Relaxed structures: Ge3Si3N8

In Ge3Si3N8, a fraction x of the Si atoms was replaced by Sn. Every composition used one cell of 14 atoms with 3 of these sites, and the atoms and the lattice relaxed.

Ge3Sn2SiN8 (Pm), relaxed in PBEsol:
{"group": "Pm", "cell": {"a": 8.175, "b": 3.156, "c": 8.254, "beta": 118.61}, "sites": [["Ge", "1a", 0.8411, 0, 0.2485], ["Ge", "1b", 0.1545, 0.5, 0.7517], ["Ge", "1b", 0.2327, 0.5, 0.4095], ["N", "1a", 0.0149, 0, 0.6892], ["N", "1a", 0.3043, 0, 0.3446], ["N", "1a", 0.6691, 0, 0.0003], ["N", "1a", 0.6869, 0, 0.3528], ["N", "1b", 0.3093, 0.5, 0.0014], ["N", "1b", 0.3182, 0.5, 0.6587], ["N", "1b", 0.7123, 0.5, 0.6548], ["N", "1b", 0.9759, 0.5, 0.3027], ["Si", "1a", 0.7723, 0, 0.5897], ["Sn", "1a", 0.4115, 0, 0.1657], ["Sn", "1b", 0.5969, 0.5, 0.8304]]}
